Relaxed structures: Ta2NbWMo2

In Ta2NbWMo2, one Nb atom in 4 was replaced by Sn or Hf. All runs used one cell of 24 atoms, in which the atoms and the lattice relaxed.

Ta2NbWMo2 (Cmm2), relaxed in r2SCAN:
{"group": "Cmm2", "cell": {"a": 3.218, "b": 4.631, "c": 13.462}, "sites": [["Mo", "2a", 0, 0, 0.668], ["Mo", "2a", 0, 0, 0.9994], ["Nb", "2b", 0, 0.5, 0.5013], ["Ta", "2b", 0, 0.5, 0.1652], ["Ta", "2b", 0, 0.5, 0.8335], ["W", "2a", 0, 0, 0.3326]]}

Sn substituting for Nb in Ta2NbWMo2 (Cmm2), 1 in 4, relaxed in r2SCAN:
24
Lattice="3.2239 4.6292 0 -3.2239 4.6292 0 3.2239 0 13.5518" pbc="T T T"
Mo 1.612 2.316 0.008
Mo 0.001 4.629 0.008
Mo 3.223 4.629 0.008
Mo 1.612 6.943 0.008
Ta 0 2.315 2.241
Ta -1.612 4.629 2.241
Ta 1.612 4.629 2.232
Ta 0 6.944 2.241
Mo 0.018 4.629 4.439
Mo 3.206 4.629 4.439
Mo 1.612 2.286 4.511
Mo 1.612 6.972 4.511
Nb 0 2.315 6.768
Sn -1.612 4.629 6.751
Nb 1.612 4.629 6.766
Nb 0 6.944 6.768
W 1.612 2.296 9.036
W 1.612 6.962 9.036
W 0.016 4.629 9.094
W 3.208 4.629 9.094
Ta 3.224 2.315 11.326
Ta 1.612 4.629 11.34
Ta 4.836 4.629 11.326
Ta 3.224 6.944 11.326

Sn substituting for Nb in Ta2NbWMo2 (Cmm2), 1 in 4, relaxed in PBEsol:
24
Lattice="3.2045 4.5837 0 -3.2045 4.5837 0 3.2045 0 13.4974" pbc="T T T"
Mo 1.602 2.293 0.01
Mo 0.001 4.584 0.01
Mo 3.204 4.584 0.01
Mo 1.602 6.874 0.01
Ta 0 2.292 2.236
Ta -1.602 4.584 2.237
Ta 1.602 4.584 2.224
Ta 0 6.876 2.236
Mo 0.022 4.584 4.425
Mo 3.182 4.584 4.425
Mo 1.602 2.268 4.495
Mo 1.602 6.9 4.495
Nb 0 2.292 6.737
Sn -1.602 4.584 6.721
Nb 1.602 4.584 6.736
Nb 0 6.876 6.737
W 1.602 2.277 8.997
W 1.602 6.89 8.997
W 0.019 4.584 9.054
W 3.186 4.584 9.054
Ta 3.204 2.292 11.278
Ta 1.602 4.584 11.294
Ta 4.807 4.584 11.277
Ta 3.204 6.876 11.278

Hf substituting for Nb in Ta2NbWMo2 (Cmm2), 1 in 4, relaxed in r2SCAN:
24
Lattice="3.2228 4.6563 0 -3.2228 4.6563 0 3.2228 0 13.4591" pbc="T T T"
Mo 1.611 2.329 0.009
Mo 0 4.656 0.009
Mo 3.223 4.656 0.009
Mo 1.611 6.984 0.009
Ta 0 2.328 2.233
Ta -1.611 4.656 2.232
Ta 1.611 4.656 2.245
Ta 0 6.984 2.233
Mo 0.018 4.656 4.432
Mo 3.205 4.656 4.432
Mo 1.611 2.323 4.469
Mo 1.611 6.99 4.469
Nb 0 2.328 6.709
Hf -1.611 4.656 6.7
Nb 1.611 4.656 6.718
Nb 0 6.984 6.709
W 1.611 2.319 8.983
W 0.016 4.656 9.017
W 3.207 4.656 9.017
W 1.611 6.994 8.983
Ta 3.223 2.328 11.245
Ta 1.611 4.656 11.238
Ta 4.834 4.656 11.246
Ta 3.223 6.984 11.245

Hf substituting for Nb in Ta2NbWMo2 (Cmm2), 1 in 4, relaxed in PBEsol:
24
Lattice="3.1999 4.6021 0 -3.1999 4.6021 0 3.1999 0 13.4302" pbc="T T T"
Mo 1.6 2.302 0.01
Mo 0 4.602 0.01
Mo 3.2 4.602 0.01
Mo 1.6 6.903 0.01
Ta 0 2.301 2.23
Ta -1.6 4.602 2.229
Ta 1.6 4.602 2.238
Ta 0 6.903 2.23
Mo 0.015 4.602 4.428
Mo 3.185 4.602 4.428
Mo 1.6 2.298 4.461
Mo 1.6 6.907 4.461
Nb 0 2.301 6.695
Hf -1.6 4.602 6.687
Nb 1.6 4.602 6.701
Nb 0 6.903 6.695
W 1.6 2.294 8.961
W 0.014 4.602 8.991
W 3.186 4.602 8.991
W 1.6 6.91 8.961
Ta 3.2 2.301 11.22
Ta 1.6 4.602 11.216
Ta 4.8 4.602 11.221
Ta 3.2 6.903 11.22
